Computed properties of Hf3TaNb2Au2 (I4mm)

This crystal was built from Zr2NbAu (P4/mmm) by replacing Zr by Ta, then replacing 75% of the Ta by Hf in an ordered pattern.

Our DFT code relaxed the cell in r2SCAN, with our DFT code's soft PAW datasets, plane waves to 500 eV, Gaussian smearing of 0.1 eV. A copy was also relaxed with PBEsol (our DFT code), the machine-learned potential PET-OMat-S and MS1 (VASP).

Computing times, on virtual CPUs of a shared AMD EPYC server
Method | k-points | One run
r2SCAN (our DFT code) | 8×8×8 | 1.8 min on 1 CPU
PBEsol (our DFT code) | 8×8×8 | 84 s on 1 CPU
MS1 (VASP) | 8×8×8 | not given
PET-OMat-S | n/a | under 1 s on 1 CPU
One run is the wall time to compute the 8-atom cell from scratch, at fixed geometry with those k-points, plus any analysis of its bands, orbitals and charges, which differs between methods.

MS1 is a meta-GGA “made simple”, with one fitted parameter. The density of states is a broadened average over interpolated bands, and can be 20% or more from the value at the Fermi level itself.

Formation energy (eV/atom): r2SCAN gives −0.235, PBEsol gives −0.242, PET-OMat-S gives −0.248, MS1 gives −0.299
Volume per atom (Å³): r2SCAN gives 19.02, PBEsol gives 18.55, PET-OMat-S gives 19.33, MS1 gives 18.60
Bulk modulus (GPa): PBEsol gives 161, PET-OMat-S gives 140
Density of states within 0.4 eV of E_F (states/eV per atom): r2SCAN gives 0.89, PBEsol gives 0.91, MS1 gives 0.90
Shear modulus (GPa): PBEsol gives 50, PET-OMat-S gives 44
Debye temperature from elasticity (K): PBEsol gives 235, PET-OMat-S gives 222

It has no band gap in r2SCAN, and the states at the Fermi level are mainly Hf d and Nb d.

At 0 K, r2SCAN finds no imaginary vibration at the zone centre.

The crystal is tetragonal (I4mm). Its primitive cell in POSCAR format:
Hf3TaNb2Au2
1.0
-3.4096 3.4096 0
-3.4096 -3.4096 0
3.4096 0 6.5439
Hf Ta Nb Au
3 1 2 2
Direct
0.1203 0.1203 0.2406
0.6254 0.6254 0.2507
0.3768 0.3768 0.7536
0.8834 0.8834 0.7668
0.9963 0.4963 0.9926
0.4963 0.9963 0.9926
0.2508 0.7508 0.5016
0.7508 0.2508 0.5016